Relaxed structures: MnZnPCl

Sheets with different numbers of (0001) layers were taken from layered MnZnPCl, stacked as in the bulk. Indices refer to the conventional cell of the ordered crystal (R3m). Each sheet stands free in vacuum, and its atoms and in-plane lattice relaxed.

A sheet of MnZnPCl (R3m), 1 layer, spin-polarized, not the ground state, relaxed in PBE+D3(BJ) (GPAW):
4
Lattice="3.9557 0 0 -1.9779 3.4258 0 0 0 16.4742" pbc="T T F"
Cl 0 0 6.492
Mn 0 2.284 7.596
P 0 2.284 9.918
Zn 1.978 1.142 9.955

A sheet of MnZnPCl (R3m), 2 layers, spin-polarized, not the ground state, relaxed in PBE+D3(BJ) (GPAW):
8
Lattice="3.9608 0 0 -1.9804 3.4301 0 0 0 23.8099" pbc="T T F"
Cl 0 0 6.871
Mn 0 2.287 7.967
Zn 1.98 1.143 10.345
P 0 2.287 10.286
Cl 1.98 1.143 13.487
Mn 0 0 14.54
P 0 0 16.862
Zn 0 2.287 16.905

A sheet of MnZnPCl (R3m), 3 layers, spin-polarized, not the ground state, relaxed in PBE+D3(BJ) (GPAW):
12
Lattice="3.9628 0 0 -1.9814 3.4319 0 0 0 31.1456" pbc="T T F"
Cl 0 0 7.273
Mn 0 2.288 8.369
Zn 1.981 1.144 10.742
P 0 2.288 10.688
Cl 1.981 1.144 13.873
Mn 0 0 14.913
P 0 0 17.234
Zn 0 2.288 17.291
Cl 0 2.288 20.424
Mn 1.981 1.144 21.472
Zn 0 0 23.837
P 1.981 1.144 23.793
